Computed properties of W2Ta2Se3Te5 (P3m1)

W2Ta2Se3Te5 was derived from W2Mo2Se3Te5 (P3m1; itself made from MoTe2 by substitution) by replacing Mo by Ta.

How was it computed?
We optimised the atoms and lattice with plane-wave rev-vdW-DF2 in VASP, keeping the symmetry.

Computing times, on virtual CPUs of a shared server
Method | k-points | One run
rev-vdW-DF2 (VASP) | 10×10×1 | 3.3 min on 12 CPUs
r2SCAN (VASP) | 10×10×1 | 25 min on 6 CPUs
One run is the wall time to compute the 12-atom cell from scratch, at fixed geometry with those k-points, plus any analysis of its bands, orbitals and charges, which differs between methods.

The density of states is a broadened average over interpolated bands, and can be 20% or more from the value at the Fermi level itself. The orbitals' densities at the program's own Fermi level add up to more than the rev-vdW-DF2 density of states. Two such values in three are over 10% too low, and some by half.

Where are the atoms?
The crystal is trigonal, P3m1 (No. 156), with a = 3.519 Å, c = 27.229 Å. Its sites are Se 1b (1/3, 2/3, 0.3067), 1c (2/3, 1/3, 0.0628), 1b (1/3, 2/3, 0.8135); Ta 1c (2/3, 1/3, 0.3663), 1c (2/3, 1/3, 0.8730); Te 1c (2/3, 1/3, 0.1890), 1b (1/3, 2/3, 0.4368), 1c (2/3, 1/3, 0.5617), 1c (2/3, 1/3, 0.6962), 1b (1/3, 2/3, 0.9437); W 1b (1/3, 2/3, 0.1212), 1b (1/3, 2/3, 0.6290).

What does the calculation predict?
Formation energy (eV/atom): rev-vdW-DF2 gives −0.349
Volume per atom (Å³): rev-vdW-DF2 gives 24.33
Density of states within 0.4 eV of E_F (states/eV per atom): rev-vdW-DF2 gives 0.44

It has no band gap in rev-vdW-DF2, and the states at the Fermi level are mainly Ta d.